Crystal record: NaCrOF3 (P21)

The starting structure is that of LiVOF3 (P21), with V replaced by Cr, and Li replaced by Na.

VASP relaxed the atoms and the lattice in PBE+U, with PBE PAW potentials (O, F, Na_pv, Cr_pv), a 520 eV cutoff, Gaussian smearing of 0.05 eV, U = 3.7 eV on Cr d and 5×5×4 k-points along the computed cell's own vectors. r2SCAN was run once at that geometry, with no U, from the same starting spins. Its potential for Cr has the 3p shell in the core. The spins are collinear and spin–orbit coupling is left out, so no moment has an orbital part. An atom's moment is the part within a sphere round it, so the atoms' moments needn't add up to the cell's. In a test, such moments on V to Ni lay typically 0.2 to 0.4 μB from measured ordered moments. In a test, a search of spin orders like the one below ended with antiparallel spins for three in four known antiferromagnets, and with parallel ones for seven in eight ferromagnets.

Computing times, on virtual CPUs of a shared Intel Xeon server
Method | k-points | Work | Runs | Total CPU time
PBE+U (VASP) | 5×5×4 | 1 cell of 12 atoms, relaxed | 13 | 4.6 h
r2SCAN (VASP) | 5×5×4 | 1 cell of 12 atoms, fixed geometry | 1 | 38 min
A total includes any relaxation, mostly from another method's geometry, and further runs for band edges, spin states, other properties or references, whose cells and meshes can differ.

The PBE+U formation energy is against the pure elements, each relaxed by the same method but with no U on Cr. It includes the fitted corrections of Wang et al. (2021) that the Materials Project uses: −0.687 eV for each O, −0.462 eV for each F and −1.999 eV for each Cr. In a test on known compounds, such values lay typically 0.05 eV per atom from measured enthalpies, and over 0.18 in one case of ten. It doesn't show whether the crystal is stable against other compounds.

The crystal is monoclinic (P21). Its 12-atom cell in extended XYZ format, in Å:
12
Lattice="5.257 0 -0.2042 0 5.069 0 -2.8352 0 6.2575" pbc="T T T"
O 2.374 4.136 0.313
O 0.048 1.602 5.741
F -1.63 2.951 4.344
F 5.001 3.53 0.09
F 0.888 4.753 4.231
F 1.534 2.218 1.823
F -2.579 0.995 5.963
F 4.052 0.416 1.71
Na -0.035 1.682 3.306
Na 2.456 4.217 2.747
Cr 3.801 0.025 -0.145
Cr -1.379 2.559 6.199

Spin moments in μB, in the same order of atoms:
PBE+U: −0.32 −0.32 0.01 −0.02 0.00 0.00 −0.02 0.01 0.00 0.00 2.34 2.34
r2SCAN: −0.33 −0.33 0.02 0.00 0.02 0.02 0.00 0.02 0.00 0.00 2.29 2.29

Net spin moment of the 12-atom cell: PBE+U gives 4.00 μB, r2SCAN gives 4.00 μB
Formation energy: PBE+U gives −2.649 eV/atom
Volume: PBE+U gives 13.65 Å³ per atom

In PBE+U the state given has parallel spins, and a gap at the computed k-points. Its spins started with sizes of 4 μB on Cr. The crystal was first relaxed from a start with parallel spins, and two other patterns of signs were then tried at that geometry. The first state is the one given. The nearest other had antiparallel spins that cancel, and lay within 1 meV per atom of Cr of it, above or below. So small a difference leaves the true order open. The relaxation kept the symmetry of the atoms and their starting spins. Any distortions of under 0.02 Å were then averaged out.